Relaxed structures: BaCaF2

In BaCaF2, a fraction x of the Ca atoms was replaced by Sr. Every composition used one cell of 12 atoms with 3 of these sites, and the atoms and the lattice relaxed.

BaCaF2 (C2/m), relaxed in r2SCAN (our DFT code):
{"group": "C2/m", "cell": {"a": 7.608, "b": 4.396, "c": 6.783, "beta": 111.92}, "sites": [["Ba", "2a", 0, 0, 0], ["Ca", "2d", 0, 0.5, 0.5], ["F", "4i", 0.119, 0.5, 0.8569]]}

BaCaF2 (C2/m), relaxed in PBEsol (our DFT code):
{"group": "C2/m", "cell": {"a": 7.519, "b": 4.346, "c": 6.734, "beta": 111.81}, "sites": [["Ba", "2a", 0, 0, 0], ["Ca", "2d", 0, 0.5, 0.5], ["F", "4i", 0.1188, 0.5, 0.8563]]}

BaCaF2 (C2/m), relaxed in SG4 (VASP):
{"group": "C2/m", "cell": {"a": 7.533, "b": 4.354, "c": 6.77, "beta": 111.72}, "sites": [["Ba", "2a", 0, 0, 0], ["Ca", "2d", 0, 0.5, 0.5], ["F", "4i", 0.1189, 0.5, 0.8567]]}

BaCaF2 (C2/m), relaxed in r2SCAN+SOC (our DFT code):
{"group": "C2/m", "cell": {"a": 7.607, "b": 4.396, "c": 6.784, "beta": 111.91}, "sites": [["Ba", "2a", 0, 0, 0], ["Ca", "2d", 0, 0.5, 0.5], ["F", "4i", 0.119, 0.5, 0.8569]]}

BaCaF2 (C2/m), relaxed in HSE06 (VASP):
{"group": "C2/m", "cell": {"a": 7.614, "b": 4.396, "c": 6.833, "beta": 111.86}, "sites": [["Ba", "2a", 0, 0, 0], ["Ca", "2d", 0, 0.5, 0.5], ["F", "4i", 0.1187, 0.5, 0.8568]]}

BaCaF2 (C2/m), relaxed in r2SCAN0 (VASP):
{"group": "C2/m", "cell": {"a": 7.586, "b": 4.38, "c": 6.778, "beta": 111.95}, "sites": [["Ba", "2a", 0, 0, 0], ["Ca", "2d", 0, 0.5, 0.5], ["F", "4i", 0.1193, 0.5, 0.8588]]}

BaCaF2 (C2/m), relaxed in r2SCAN0+SOC (our DFT code):
{"group": "C2/m", "cell": {"a": 7.605, "b": 4.392, "c": 6.762, "beta": 112.05}, "sites": [["Ba", "2a", 0, 0, 0], ["Ca", "2d", 0, 0.5, 0.5], ["F", "4i", 0.119, 0.5, 0.8581]]}

BaCaF2 (C2/m), relaxed in BLYP (SIESTA):
{"group": "C2/m", "cell": {"a": 7.598, "b": 4.388, "c": 6.931, "beta": 111.43}, "sites": [["Ba", "2a", 0, 0, 0], ["Ca", "2d", 0, 0.5, 0.5], ["F", "4i", 0.1174, 0.5, 0.8523]]}

Ba3SrCa2F6 (C2/m), relaxed in PBEsol (our DFT code):
{"group": "C2/m", "cell": {"a": 7.539, "b": 13.089, "c": 6.835, "beta": 111.45}, "sites": [["Ba", "2b", 0, 0.5, 0], ["Ba", "4g", 0, 0.1687, 0], ["Ca", "4h", 0, 0.3336, 0.5], ["F", "4i", 0.124, 0, 0.8728], ["F", "8j", 0.118, 0.3335, 0.853], ["Sr", "2c", 0, 0, 0.5]]}

Ba3SrCa2F6 (C2/m), relaxed in SG4 (VASP):
{"group": "C2/m", "cell": {"a": 7.551, "b": 13.119, "c": 6.873, "beta": 111.35}, "sites": [["Ba", "2b", 0, 0.5, 0], ["Ba", "4g", 0, 0.1686, 0], ["Ca", "4h", 0, 0.3333, 0.5], ["F", "4i", 0.1243, 0, 0.873], ["F", "8j", 0.1181, 0.3333, 0.8534], ["Sr", "2c", 0, 0, 0.5]]}

Ba3SrCa2F6 (C2/m), relaxed in r2SCAN+SOC (our DFT code):
{"group": "C2/m", "cell": {"a": 7.636, "b": 13.242, "c": 6.886, "beta": 111.6}, "sites": [["Ba", "2b", 0, 0.5, 0], ["Ba", "4g", 0, 0.1687, 0], ["Ca", "4h", 0, 0.3336, 0.5], ["F", "4i", 0.1242, 0, 0.8737], ["F", "8j", 0.1183, 0.3334, 0.8539], ["Sr", "2c", 0, 0, 0.5]]}

Ba3SrCa2F6 (C2/m), relaxed in HSE06 (VASP):
{"group": "C2/m", "cell": {"a": 7.65, "b": 13.233, "c": 6.942, "beta": 111.61}, "sites": [["Ba", "2b", 0, 0.5, 0], ["Ba", "4g", 0, 0.1687, 0], ["Ca", "4h", 0, 0.3339, 0.5], ["F", "4i", 0.1239, 0, 0.8722], ["F", "8j", 0.1181, 0.3333, 0.8542], ["Sr", "2c", 0, 0, 0.5]]}

Ba3SrCa2F6 (C2/m), relaxed in BLYP (SIESTA):
{"group": "C2/m", "cell": {"a": 7.617, "b": 13.176, "c": 7.045, "beta": 111.12}, "sites": [["Ba", "2b", 0, 0.5, 0], ["Ba", "4g", 0, 0.1684, 0], ["Ca", "4h", 0, 0.3331, 0.5], ["F", "4i", 0.1228, 0, 0.8685], ["F", "8j", 0.1167, 0.3334, 0.8494], ["Sr", "2c", 0, 0, 0.5]]}

Ba3Sr2CaF6 (C2/m), relaxed in PBEsol (our DFT code):
{"group": "C2/m", "cell": {"a": 7.575, "b": 13.118, "c": 6.946, "beta": 111.28}, "sites": [["Ba", "2b", 0, 0.5, 0], ["Ba", "4g", 0, 0.1647, 0], ["Ca", "2c", 0, 0, 0.5], ["F", "4i", 0.1172, 0, 0.8501], ["F", "8j", 0.123, 0.3333, 0.8691], ["Sr", "4h", 0, 0.3334, 0.5]]}

Ba3Sr2CaF6 (C2/m), relaxed in HSE06 (VASP):
{"group": "C2/m", "cell": {"a": 7.686, "b": 13.271, "c": 7.054, "beta": 111.38}, "sites": [["Ba", "2b", 0, 0.5, 0], ["Ba", "4g", 0, 0.1646, 0], ["Ca", "2c", 0, 0, 0.5], ["F", "4i", 0.1173, 0, 0.8518], ["F", "8j", 0.1229, 0.3333, 0.8689], ["Sr", "4h", 0, 0.3332, 0.5]]}
